Crystal record: Sc4Ga3N7 (Cm)

Sc4Ga3N7 was built from Sc4In3N7 (Cm; itself made from ScN by substitution) by replacing In by Ga.

Method
We optimised the atoms and lattice with plane-wave PBEsol in VASP, keeping the symmetry. We then ran r2SCAN (VASP) on the result. For comparison we relaxed it with the machine-learned potential PET-OMat-S.

Computing times, on virtual CPUs of a shared server
Method | k-points | One run
PBEsol (VASP) | 6×6×4 | 5.5 min on 2 CPUs
r2SCAN (VASP) | 6×6×4 | 4.4 min on 6 CPUs
PET-OMat-S | n/a | under 1 s on 1 CPU
One run is the wall time to compute the 14-atom cell from scratch, at fixed geometry with those k-points, plus any analysis of its bands, orbitals and charges, which differs between methods.

Properties
Band gap (eV): PBEsol gives 1.11, r2SCAN gives 1.60
Formation energy (eV/atom): PBEsol gives −1.221, PET-OMat-S gives −1.098
Volume per atom (Å³): PBEsol gives 10.54, PET-OMat-S gives 10.90
Harmonic-mean hole mass (m_e): PBEsol gives 0.45

In PBEsol the gap is indirect; the valence edge is mainly N p; the conduction edge is mainly Sc d.

Stability
At 0 K, PET-OMat-S finds it unstable, with imaginary vibration at the zone centre (down to 65i cm⁻¹).

Structure
The crystal is monoclinic (Cm). Its primitive cell in extended XYZ format, in Å:
14
Lattice="4.8791 -2.215 0.0033 4.8791 2.215 0.0033 -0.9712 0 6.8267" pbc="T T T"
N 1.819 0 1.012
N 4.916 0 0.007
N 6.869 0 5.899
N 0.053 0 4.825
N 2.949 0 3.905
N 5.877 0 2.878
N 8.749 0 1.895
Sc 1.947 0 5.894
Sc 4.907 0 4.885
Sc 7.837 0 3.876
Sc 3.926 0 1.934
Ga 9.713 0 0.069
Ga 1.025 0 2.938
Ga 6.773 0 0.992

Sc has 6 N at 2.17 to 2.30 Å; Ga has 6 N at 2.07 to 2.32 Å.